SrCo3Ga2 (P6/mmm)

This crystal was modelled from SrIr3Ga2 (P6/mmm) by replacing Ir by Co.

Method
We optimised the atoms and lattice with plane-wave PBEsol in our DFT code, keeping the symmetry. We then ran r2SCAN+SOC (VASP) on the result. For comparison we relaxed it with the hybrid HSE06 (our DFT code).

Computing times, on virtual CPUs of a shared AMD EPYC server
Method | k-points | One run
PBEsol (our DFT code) | 8×8×9 | 53 s on 1 CPU
r2SCAN (our DFT code) | 8×8×9 | 44 s on 1 CPU
r2SCAN+SOC (VASP) | 8×8×9 | not given
HSE06 (our DFT code) | 7×7×7 | 36 s on 8 CPUs
PBEsol+DMFT (w2dynamics) | 14×12×12 | not given
One run is the wall time to compute the 6-atom cell from scratch, at fixed geometry with those k-points, plus any analysis of its bands, orbitals and charges, which differs between methods. DMFT's k-points and times are for primitive cells, which can have fewer atoms, and one run covers its bands and all the iterations of its loop.

HSE06 tends to make a metal's bands too wide and its moments too large, so a GGA is often nearer to measurement. The density of states is a broadened average over interpolated bands, and can be 20% or more from the value at the Fermi level itself. Bulk SrCo3Ga2 was computed with parallel spins. At its relaxed geometry under PBEsol, the lower of two antiparallel starts ends within 15 meV per magnetic atom, so the true order is left open.

Structure
data_SrCo3Ga2
_symmetry_space_group_name_H-M 'P6/mmm'
_symmetry_Int_Tables_number 191
_cell_length_a 5.274
_cell_length_b 5.274
_cell_length_c 3.759
_cell_angle_alpha 90
_cell_angle_beta 90
_cell_angle_gamma 120
loop_
_atom_site_label
_atom_site_fract_x
_atom_site_fract_y
_atom_site_fract_z
Ga1 0.3333 0.6667 0
Sr1 0 0 0
Co1 0 0.5 0.5

Stability
At 0 K, PBEsol finds no imaginary vibration at the zone centre, though r2SCAN in our DFT code finds it unstable against strain.

Properties
Property | Method and value
Formation energy (eV/atom) | PBEsol gives −0.147
Spin moment per atom (μB) | PBEsol gives 0.28, HSE06 gives 0.83, r2SCAN+SOC gives 0.52
Volume per atom (Å³) | PBEsol gives 15.09
Bulk modulus (GPa) | PBEsol gives 117
Density of states at E_F (states/eV per atom) | PBEsol gives 1.20, HSE06 gives 0.21, r2SCAN+SOC gives 0.50
Shear modulus (GPa) | PBEsol gives 62

It has no band gap in PBEsol, and the states at the Fermi level are mainly Co d. It has none in HSE06 either. With 10×10×13 k-points in place of 8×8×9, PBEsol gives a spin moment per atom of 0.33 μB. Dynamical mean-field theory (PBEsol+DMFT in w2dynamics; U = 7.3 eV and J = 0.88 eV on Co d) describes the paramagnet at 600 K. Such results depend on U and J. The paramagnet is a Fermi liquid. It has a mass enhancement of 2.2 and no large unscreened d moment.